Computed properties of AgBaOH (P4/nmm)

AgBaOH was modelled from LiBaOH (P4/nmm) by replacing Li by Ag.

We optimised the atoms and lattice with plane-wave r2SCAN in our DFT code, keeping the symmetry. For comparison we relaxed it with PBEsol (our DFT code) and the machine-learned potential SevenNet-l3i5.

Computing times, on virtual CPUs of a shared AMD EPYC server
Method | k-points | One run
r2SCAN (our DFT code) | 10×10×5 | 66 s on 1 CPU
r2SCAN (VASP) | 10×10×5 | not given
PBEsol (our DFT code) | 10×10×5 | 43 s on 1 CPU
revTPSS (VASP) | 10×10×5 | not given
rMGGAC (VASP) | 10×10×5 | not given
HSE06 (VASP) | 10×10×6 | not given
sX-LDA (VASP) | 5×5×3 | not given
SevenNet-l3i5 | n/a | under 1 s on 1 CPU
One run is the wall time to compute the 8-atom cell from scratch, at fixed geometry with those k-points, plus any analysis of its bands, orbitals and charges, which differs between methods. HSE06 (VASP) takes its exact exchange from every second k-point along each axis.

A machine-learned potential finds that this structure, once disturbed, distorts and gains at least 20 meV per atom. The density of states is a broadened average over interpolated bands, and can be 20% or more from the value at the Fermi level itself.

Tetragonal, P4/nmm (No. 129, origin choice 1), with a = 3.918 Å, c = 8.382 Å
H 2a (0, 0, 0)
Ag 2c (1/2, 0, 0.070)
O 2c (1/2, 0, 0.353)
Ba 2c (0, 1/2, 0.335)

Property | r2SCAN | PBEsol | SevenNet-l3i5
Formation energy (eV/atom) | −1.209 | −1.162 | −1.044
Volume per atom (Å³) | 16.09 | 15.50 | 17.19
Density of states at E_F (states/eV per atom) | 0.09 | 0.12 | n/a

It has no band gap in r2SCAN. It has none in HSE06 either.

At 0 K, PBEsol finds it unstable, with imaginary vibration at the zone centre (down to 197i cm⁻¹).